Crystal record: Pt5NiSn5 (P21/m)

The starting structure is that of Pt6Si5 (P21/m), with the Pt on one of its sites replaced by Ni, and Si replaced by Sn.

Method
VASP relaxed the atoms and the lattice in PBE, with PBE PAW potentials (Ni_pv, Sn_d, Pt), a 520 eV cutoff, Gaussian smearing of 0.1 eV and 4×7×2 k-points along the computed cell's own vectors. The spins are collinear and spin–orbit coupling is left out, so no moment has an orbital part. An atom's moment is the part within a sphere round it, so the atoms' moments needn't add up to the cell's.

Computing times, on virtual CPUs of a shared Intel Xeon server
Method | k-points | Work | Runs | Total CPU time
PBE (VASP) | 4×7×2 | 1 cell of 22 atoms, relaxed | 3 | 6.2 h
A total includes any relaxation, mostly from another method's geometry, and further runs for band edges, spin states, other properties or references, whose cells and meshes can differ.

The PBE formation energy is against the pure elements, each relaxed by the same method, and has no fitted corrections. In a test on known compounds, such values lay typically 0.05 eV per atom from measured enthalpies, and over 0.18 in one case of ten. It doesn't show whether the crystal is stable against other compounds.

Structure
The crystal is monoclinic, P21/m (No. 11), with a = 6.457 Å, b = 4.081 Å, c = 16.630 Å, β = 91.6°. These and the sites are of the conventional cell, and the computed one has 22 atoms.

Element | Site | Position | Spin moment in PBE (μB)
Ni | 2e | 0.9476, 1/4, 0.2999 | 0.00
Sn | 2e | 0.7976, 1/4, 0.4478 | 0.00
Sn | 2e | 0.3179, 1/4, 0.7200 | 0.00
Sn | 2e | 0.1972, 3/4, 0.3224 | 0.00
Sn | 2e | 0.6211, 3/4, 0.0613 | 0.00
Sn | 2e | 0.0867, 1/4, 0.1289 | 0.00
Pt | 2e | 0.4690, 1/4, 0.5689 | 0.00
Pt | 2e | 0.2064, 1/4, 0.4313 | 0.00
Pt | 2e | 0.6892, 1/4, 0.1727 | 0.00
Pt | 2e | 0.3342, 3/4, 0.1733 | 0.00
Pt | 2e | 0.1789, 3/4, 0.0079 | 0.00

Results
Property | Method and value
Net spin moment of the 22-atom cell | PBE gives 0.00 μB
Formation energy | PBE gives −0.401 eV/atom
Volume | PBE gives 19.91 Å³ per atom

In PBE the state given has no atom with a moment of 0.1 μB or more, and no gap or one of under 0.1 eV. Its spins started with sizes of 1.5 μB on Ni. The crystal was first relaxed from a start with parallel spins, and one other pattern of signs was then tried at that geometry. That ended with much the same moments as the first. An order that wasn't tried may lie lower. The relaxation kept the symmetry of the atoms and their starting spins. Any distortions of under 0.02 Å were then averaged out.